Relaxed structures: CoNi2Cu2

In CoNi2Cu2, a fraction x of the Co atoms was replaced by Ag. Every composition used one cell of 15 atoms with 3 of these sites, and the atoms and the lattice relaxed.

CoNi2Cu2 (I4mm), spin-polarized, relaxed in r2SCAN:
{"group": "I4mm", "cell": {"a": 2.465, "c": 17.958}, "sites": [["Co", "2a", 0, 0, 0.7962], ["Cu", "2a", 0, 0, 0.0028], ["Cu", "2a", 0, 0, 0.3998], ["Ni", "2a", 0, 0, 0.1989], ["Ni", "2a", 0, 0, 0.6024]]}

CoNi2Cu2 (I4mm), spin-polarized, relaxed in PBEsol:
{"group": "I4mm", "cell": {"a": 2.462, "c": 17.709}, "sites": [["Co", "2a", 0, 0, 0.204], ["Cu", "2a", 0, 0, 0.6013], ["Cu", "2a", 0, 0, 0.9976], ["Ni", "2a", 0, 0, 0.3973], ["Ni", "2a", 0, 0, 0.7997]]}

Co2AgNi6Cu6 (Fmm2), spin-polarized, relaxed in PBEsol:
{"group": "Fmm2", "cell": {"a": 3.519, "b": 10.66, "c": 17.886}, "sites": [["Ag", "4a", 0, 0, 0.4658], ["Co", "8c", 0, 0.18, 0.9613], ["Cu", "4a", 0, 0, 0.0713], ["Cu", "4a", 0, 0, 0.6704], ["Cu", "8c", 0, 0.1666, 0.1705], ["Cu", "8c", 0, 0.1694, 0.5693], ["Ni", "4a", 0, 0, 0.2686], ["Ni", "4a", 0, 0, 0.8612], ["Ni", "8c", 0, 0.1667, 0.7681], ["Ni", "8c", 0, 0.1684, 0.3621]]}

AgNi2Cu2 (Fmm2), spin-polarized, relaxed in r2SCAN:
{"group": "Fmm2", "cell": {"a": 3.716, "b": 3.719, "c": 17.741}, "sites": [["Ag", "4a", 0, 0, 0.7982], ["Cu", "4a", 0, 0, 0.0059], ["Cu", "4a", 0, 0, 0.4117], ["Ni", "4a", 0, 0, 0.1853], ["Ni", "4a", 0, 0, 0.5989]]}

AgNi2Cu2 (Fmm2), spin-polarized, relaxed in PBEsol:
{"group": "Fmm2", "cell": {"a": 3.711, "b": 3.712, "c": 17.461}, "sites": [["Ag", "4a", 0, 0, 0.7979], ["Cu", "4a", 0, 0, 0.006], ["Cu", "4a", 0, 0, 0.4111], ["Ni", "4a", 0, 0, 0.186], ["Ni", "4a", 0, 0, 0.5989]]}
